Relaxed structures: TiMo2TaSi4

In TiMo2TaSi4, every Mo atom was replaced by V, Nb or W. Each began in the structure of TiMo2TaSi4, and the atoms and the lattice relaxed within its symmetry.

TiMo2TaSi4 (Pmm2), relaxed in PBEsol (VASP):
{"group": "Pmm2", "cell": {"a": 3.088, "b": 7.957, "c": 4.771}, "sites": [["Mo", "1a", 0, 0, 0.9786], ["Mo", "1b", 0, 0.5, 0.9774], ["Si", "2g", 0, 0.247, 0.6356], ["Si", "2h", 0.5, 0.2466, 0.1135], ["Ta", "1d", 0.5, 0.5, 0.4744], ["Ti", "1c", 0.5, 0, 0.4773]]}

TiV2TaSi4 (Pmm2), relaxed in PBEsol (VASP) (doubtful):
{"group": "Pmm2", "cell": {"a": 2.984, "b": 7.968, "c": 4.715}, "sites": [["Si", "2g", 0, 0.2468, 0.6421], ["Si", "2h", 0.5, 0.2472, 0.109], ["Ta", "1d", 0.5, 0.5, 0.473], ["Ti", "1c", 0.5, 0, 0.4745], ["V", "1a", 0, 0, 0.9783], ["V", "1b", 0, 0.5, 0.978]]}

TiV2TaSi4 (Pmm2), relaxed in r2SCAN (VASP):
{"group": "Pmm2", "cell": {"a": 3.097, "b": 7.909, "c": 4.642}, "sites": [["Si", "2g", 0, 0.2469, 0.6363], ["Si", "2h", 0.5, 0.2473, 0.0992], ["Ta", "1d", 0.5, 0.5, 0.481], ["Ti", "1c", 0.5, 0, 0.483], ["V", "1a", 0, 0, 0.9856], ["V", "1b", 0, 0.5, 0.9855]]}

TiNb2TaSi4 (Pmm2), relaxed in PBEsol (VASP):
{"group": "Pmm2", "cell": {"a": 3.313, "b": 7.871, "c": 4.703}, "sites": [["Nb", "1a", 0, 0, 0.9985], ["Nb", "1b", 0, 0.5, 0.9944], ["Si", "2g", 0, 0.246, 0.5933], ["Si", "2h", 0.5, 0.2479, 0.1133], ["Ta", "1d", 0.5, 0.5, 0.4984], ["Ti", "1c", 0.5, 0, 0.5013]]}

TiNb2TaSi4 (Pmm2), relaxed in r2SCAN (VASP) (doubtful: it relaxed to a cell whose proportions differ from the given one's by over 8%):
{"group": "Pmm2", "cell": {"a": 3.536, "b": 7.546, "c": 4.639}, "sites": [["Nb", "1a", 0, 0, 0.0264], ["Nb", "1b", 0, 0.5, 0.0217], ["Si", "2g", 0, 0.245, 0.5579], ["Si", "2h", 0.5, 0.2489, 0.0916], ["Ta", "1d", 0.5, 0.5, 0.5271], ["Ti", "1c", 0.5, 0, 0.5319]]}

TiW2TaSi4 (Pmm2), relaxed in PBEsol (VASP):
{"group": "Pmm2", "cell": {"a": 3.09, "b": 7.95, "c": 4.787}, "sites": [["Si", "2g", 0, 0.247, 0.6351], ["Si", "2h", 0.5, 0.2464, 0.1167], ["Ta", "1d", 0.5, 0.5, 0.4735], ["Ti", "1c", 0.5, 0, 0.476], ["W", "1a", 0, 0, 0.9771], ["W", "1b", 0, 0.5, 0.9758]]}

TiW2TaSi4 (Pmm2), relaxed in r2SCAN (VASP):
{"group": "Pmm2", "cell": {"a": 3.126, "b": 7.943, "c": 4.797}, "sites": [["Si", "2g", 0, 0.2477, 0.6369], ["Si", "2h", 0.5, 0.2465, 0.1135], ["Ta", "1d", 0.5, 0.5, 0.4738], ["Ti", "1c", 0.5, 0, 0.4766], ["W", "1a", 0, 0, 0.9778], ["W", "1b", 0, 0.5, 0.9769]]}

TiNb2TaSi4 (Pmm2), held on the lattice of TiMo2TaSi4, relaxed in PBEsol (VASP):
{"group": "Pmm2", "cell": {"a": 3.088, "b": 7.956, "c": 4.771}, "sites": [["Nb", "1a", 0, 0, 0.9831], ["Nb", "1b", 0, 0.5, 0.9807], ["Si", "2g", 0, 0.2461, 0.6118], ["Si", "2h", 0.5, 0.2478, 0.1254], ["Ta", "1d", 0.5, 0.5, 0.4829], ["Ti", "1c", 0.5, 0, 0.4848]]}

TiNb2TaSi4 (Pmm2), held on the lattice of TiMo2TaSi4, relaxed in r2SCAN (VASP):
{"group": "Pmm2", "cell": {"a": 3.123, "b": 7.959, "c": 4.788}, "sites": [["Nb", "1a", 0, 0, 0.9846], ["Nb", "1b", 0, 0.5, 0.9826], ["Si", "2g", 0, 0.2467, 0.6078], ["Si", "2h", 0.5, 0.2478, 0.1254], ["Ta", "1d", 0.5, 0.5, 0.485], ["Ti", "1c", 0.5, 0, 0.4874]]}
